Relaxed structures: InAlN2

A uniaxial stress strained InAlN2 along [0001]. Positive strain is tensile. Indices refer to the conventional cell of the ordered crystal (P3m1). The atoms and the rest of the lattice relaxed, so that the only stress is the imposed one.

InAlN2 (P3m1), +0.5% uniaxial strain along [0001], relaxed in PBE (GPAW):
{"group": "P3m1", "cell": {"a": 3.337, "c": 16.525}, "sites": [["Al", "1a", 0, 0, 0.1567], ["Al", "1c", "2/3", "1/3", 0.0078], ["Al", "1c", "2/3", "1/3", 0.6739], ["In", "1a", 0, 0, 0.5069], ["In", "1a", 0, 0, 0.8406], ["In", "1c", "2/3", "1/3", 0.3231], ["N", "1a", 0, 0, 0.2709], ["N", "1a", 0, 0, 0.6407], ["N", "1a", 0, 0, 0.9743], ["N", "1c", "2/3", "1/3", 0.1228], ["N", "1c", "2/3", "1/3", 0.4541], ["N", "1c", "2/3", "1/3", 0.7882]]}

InAlN2 (P3m1), +1% uniaxial strain along [0001], relaxed in PBE (GPAW):
{"group": "P3m1", "cell": {"a": 3.333, "c": 16.608}, "sites": [["Al", "1a", 0, 0, 0.1569], ["Al", "1c", "2/3", "1/3", 0.0079], ["Al", "1c", "2/3", "1/3", 0.674], ["In", "1a", 0, 0, 0.5071], ["In", "1a", 0, 0, 0.8408], ["In", "1c", "2/3", "1/3", 0.3233], ["N", "1a", 0, 0, 0.2708], ["N", "1a", 0, 0, 0.6405], ["N", "1a", 0, 0, 0.9741], ["N", "1c", "2/3", "1/3", 0.1226], ["N", "1c", "2/3", "1/3", 0.454], ["N", "1c", "2/3", "1/3", 0.788]]}

InAlN2 (P3m1), +1.5% uniaxial strain along [0001], relaxed in PBE (GPAW):
{"group": "P3m1", "cell": {"a": 3.329, "c": 16.69}, "sites": [["Al", "1a", 0, 0, 0.1571], ["Al", "1c", "2/3", "1/3", 0.008], ["Al", "1c", "2/3", "1/3", 0.6742], ["In", "1a", 0, 0, 0.5072], ["In", "1a", 0, 0, 0.841], ["In", "1c", "2/3", "1/3", 0.3235], ["N", "1a", 0, 0, 0.2706], ["N", "1a", 0, 0, 0.6404], ["N", "1a", 0, 0, 0.974], ["N", "1c", "2/3", "1/3", 0.1224], ["N", "1c", "2/3", "1/3", 0.4538], ["N", "1c", "2/3", "1/3", 0.7878]]}

InAlN2 (P3m1), +1.5% uniaxial strain along [0001], other dimensions held, relaxed in PBE (GPAW):
{"group": "P3m1", "cell": {"a": 3.341, "c": 16.69}, "sites": [["Al", "1a", 0, 0, 0.1571], ["Al", "1c", "2/3", "1/3", 0.008], ["Al", "1c", "2/3", "1/3", 0.6741], ["In", "1a", 0, 0, 0.507], ["In", "1a", 0, 0, 0.8408], ["In", "1c", "2/3", "1/3", 0.3233], ["N", "1a", 0, 0, 0.2708], ["N", "1a", 0, 0, 0.6405], ["N", "1a", 0, 0, 0.974], ["N", "1c", "2/3", "1/3", 0.1225], ["N", "1c", "2/3", "1/3", 0.4539], ["N", "1c", "2/3", "1/3", 0.788]]}
